Relaxed structures: NiPt

In NiPt, every Ni atom was replaced by Co or Cu. Each began in the structure of NiPt, and the atoms and the lattice relaxed within its symmetry.

CuPt (R-3m), held on the lattice of NiPt, relaxed in PBE (VASP):
{"group": "R-3m", "cell": {"a": 2.715, "c": 12.751}, "sites": [["Cu", "3b", 0, 0, 0.5], ["Pt", "3a", 0, 0, 0]]}
